Crystal record: PdPt6 (C2/m)

This crystal was derived from PdNi6 (C2/m; itself made from Ni by substitution) by replacing Ni by Pt.

Method
The geometry is from r2SCAN (VASP, 450 eV cutoff) under symmetry constraints. Values from PBEsol (Quantum ESPRESSO) and the machine-learned potential PET-OMat-S follow a separate relaxation.

Computing times, on virtual CPUs of a shared Intel Xeon server
Method | k-points | One run
r2SCAN (VASP) | 14×14×5 | not given
PBEsol (Quantum ESPRESSO) | 14×14×5 | 3.2 min on 16 CPUs
PET-OMat-S | n/a | under 1 s on 1 CPU
PBEsol+DMFT (w2dynamics) | 14×14×4 | not given
One run is the wall time to compute the 7-atom cell from scratch, at fixed geometry with those k-points, plus any analysis of its bands, orbitals and charges, which differs between methods. DMFT's k-points and times are for primitive cells, which can have fewer atoms, and one run covers its bands and all the iterations of its loop.

The density of states is a broadened average over interpolated bands, and can be 20% or more from the value at the Fermi level itself.

Structure
The crystal is monoclinic (C2/m). Its primitive cell in fractional coordinates:
a, b, c = 4.827, 4.827, 8.356 Å; α, β, γ = 95.59°, 95.59°, 33.48°
Pt 0.5702 0.5702 0.2864
Pt 0.1439 0.1439 0.574
Pt 0.7158 0.7158 0.8584
Pt 0.2842 0.2842 0.1416
Pt 0.8561 0.8561 0.426
Pt 0.4298 0.4298 0.7136
Pd 0 0 0

Properties
Method | Formation energy (eV/atom) | Volume per atom (Å³) | Bulk modulus (GPa) | Density of states at E_F (states/eV per atom)
r2SCAN | −0.017 | 15.27 | n/a | 1.75
PBEsol | −0.015 | 14.90 | n/a | 1.79
PET-OMat-S | −0.018 | 15.56 | 234 | n/a

It has no band gap in r2SCAN, and the states at the Fermi level are mainly Pt d. Dynamical mean-field theory (PBEsol+DMFT in w2dynamics; U = 5.1 eV and J = 0.7 eV on Pd d) describes the paramagnet at 600 K. Such results depend on U and J. The paramagnet is a Fermi liquid. It has a mass enhancement of 1.0 and no large unscreened d moment.

Stability
At 0 K, PET-OMat-S finds no imaginary vibration in a supercell of 56 atoms.